Monoclinic PbSnSTe from first principles

PbSnSTe was modelled from PbSnSTe (R3m; itself made from PbSnSeTe by substitution) by rearranging the Sn and Pb atoms into a pattern of space group Cm.

Structure relaxed by PBEsol in the program GPAW. Also run on that structure: mBJ (VASP). Relaxed separately: the machine-learned potential MACE-MPA-0.

Computing times, on virtual CPUs of a shared server
Method | k-points | One run
PBEsol (GPAW) | 4×4×4 | 4.6 min on 8 CPUs
mBJ (VASP) | 4×4×4 | not given
HSE06 (VASP) | 2×2×2 | not given
MACE-MPA-0 | n/a | under 1 s on 1 CPU
One run is the wall time to compute the 16-atom cell from scratch, at fixed geometry with those k-points, plus any analysis of its bands, orbitals and charges, which differs between methods.

Spin-orbit coupling is left out of the properties listed below, though the crystal holds Pb and Te. The formation energy's elemental references include the S8 molecule.

The crystal is monoclinic, Cm (No. 8), with a = 14.853 Å, b = 8.617 Å, c = 8.590 Å, β = 125.0°. Its sites are S 2a (0.2486, 0, 0.762), 2a (0.7550, 0, 0.771), 4b (0.4909, 0.258, 0.240); Sn 4b (0.2564, 0.251, 0.995), 2a (0.4999, 0, 0.499), 2a (0.9831, 0, 0.014); Pb 2a (0.0058, 0, 0.496), 2a (0.4868, 0, 0.015), 4b (0.2372, 0.251, 0.513); Te 2a (0.7476, 0, 0.249), 2a (0.2495, 0, 0.251), 4b (0.4988, 0.247, 0.752). Sn has 3 S at 2.78 to 3.11 and 3 Te at 3.05 to 3.25 Å.

Property | PBEsol | mBJ | MACE-MPA-0
Band gap (eV) | 0.00 | 0.19 | n/a
Formation energy (eV/atom) | −0.397 | n/a | −0.406
Volume per atom (Å³) | 28.14 | n/a | 30.55
Bulk modulus (GPa) | n/a | n/a | 31

It has no band gap in PBEsol.

At 0 K, MACE-MPA-0 finds no imaginary vibration at the zone centre.